Relaxed structures: WMo3S4Te4

The amount of P in WMo3S4Te4 was varied, by putting it in place of one S atom (site 3 of 4) in cells of 24 and 12 atoms. In each cell the atoms and the lattice relaxed.

WMo3S4Te4 (Pm), relaxed in optB88-vdW (CP2K):
{"group": "Pm", "cell": {"a": 6.107, "b": 3.393, "c": 13.151, "beta": 94.34}, "sites": [["Mo", "1a", 0.1925, 0, 0.996], ["Mo", "1a", 0.68, 0, 0.4811], ["Mo", "1b", 0.3054, 0.5, 0.4941], ["S", "1a", 0.0607, 0, 0.4001], ["S", "1a", 0.8934, 0, 0.8587], ["S", "1b", 0.4101, 0.5, 0.9005], ["S", "1b", 0.5586, 0.5, 0.3587], ["Te", "1a", 0.4412, 0, 0.6498], ["Te", "1a", 0.5968, 0, 0.1141], ["Te", "1b", 0.1043, 0.5, 0.1511], ["Te", "1b", 0.9421, 0.5, 0.6151], ["W", "1b", 0.8149, 0.5, 0.9807]]}

P substituting for S (site 3 of 4) in WMo3S4Te4 (Pm), 12.5% P, relaxed in PBE+D3(BJ) (VASP):
24
Lattice="0 -6.6306 0 6.0397 -3.3153 -0.1156 -0.8383 3.3153 12.2546" pbc="T T T"
Te 3.465 -6.619 1.448
Te 3.465 -3.327 1.448
Te 0.45 -4.973 1.977
Te 0.454 -1.658 1.974
P 3.097 -4.973 4.158
S 3.091 -1.658 4.203
S 0.03 -3.316 4.838
S 0.03 0.001 4.838
Mo 3.766 -6.624 5.767
Mo 3.766 -3.322 5.767
Mo 1.452 -4.973 5.96
Mo 1.469 -1.658 5.978
Te 5.24 -4.973 7.462
Te 5.237 -1.658 7.474
Te 2.18 -3.32 7.967
Te 2.18 0.004 7.967
S 4.665 -6.632 10.342
S 4.665 -3.314 10.342
S 1.685 -4.973 10.981
S 1.681 -1.658 10.972
W 4.044 -4.973 11.935
W 4.039 -1.658 11.947
Mo 0.294 -3.313 12.217
Mo 0.294 -0.002 12.217

P substituting for S (site 3 of 4) in WMo3S4Te4 (Pm), 12.5% P, relaxed in optB88-vdW (CP2K):
24
Lattice="0 -6.8071 0 6.1275 -3.4036 -0.0577 -0.7204 3.4036 12.9118" pbc="T T T"
Te 3.507 -6.801 1.49
Te 3.507 -3.409 1.49
Te 0.453 -5.105 2.006
Te 0.461 -1.702 2.007
P 3.25 -5.105 4.517
S 3.244 -1.702 4.547
S 0.143 -3.406 5.138
S 0.143 0.002 5.138
Mo 3.884 -6.795 6.124
Mo 3.884 -3.415 6.124
Mo 1.551 -5.105 6.301
Mo 1.573 -1.702 6.32
Te 5.358 -5.105 7.871
Te 5.351 -1.702 7.888
Te 2.255 -3.407 8.344
Te 2.255 0.004 8.344
S 4.828 -6.809 11.046
S 4.828 -3.402 11.046
S 1.832 -5.105 11.637
S 1.829 -1.702 11.633
W 4.245 -5.105 12.644
W 4.242 -1.702 12.655
Mo 0.409 -3.403 12.881
Mo 0.409 0 12.881

P substituting for S (site 3 of 4) in WMo3S4Te4 (Pm), 25% P, relaxed in PBE+D3(BJ) (VASP):
12
Lattice="0 -3.3092 0 -6.0523 0 0.0819 0.7761 0 -12.1465" pbc="T T T"
Te -1.835 0 -10.571
Te -4.854 -1.655 -10.071
P -2.115 -1.655 -7.959
S -5.192 0 -7.278
Mo -1.449 0 -6.354
Mo -3.759 -1.655 -6.153
Te 0.014 -1.655 -4.645
Te -3.052 0 -4.15
S -0.546 0 -1.781
S -3.533 -1.655 -1.155
W -1.177 -1.655 -0.19
Mo -4.935 0 0.066

P substituting for S (site 3 of 4) in WMo3S4Te4 (Pm), 25% P, relaxed in optB88-vdW (CP2K):
12
Lattice="0 -3.4044 0 -6.1458 0 -0.0041 0.6065 0 -12.8101" pbc="T T T"
Te -2.09 0 -11.268
Te -5.152 -1.702 -10.796
P -2.16 -1.702 -8.319
S -5.276 0 -7.719
Mo -1.523 0 -6.727
Mo -3.868 -1.702 -6.552
Te -0.079 -1.702 -4.941
Te -3.185 0 -4.515
S -0.613 0 -1.795
S -3.62 -1.702 -1.228
W -1.213 -1.702 -0.203
Mo -5.062 0 -0.012
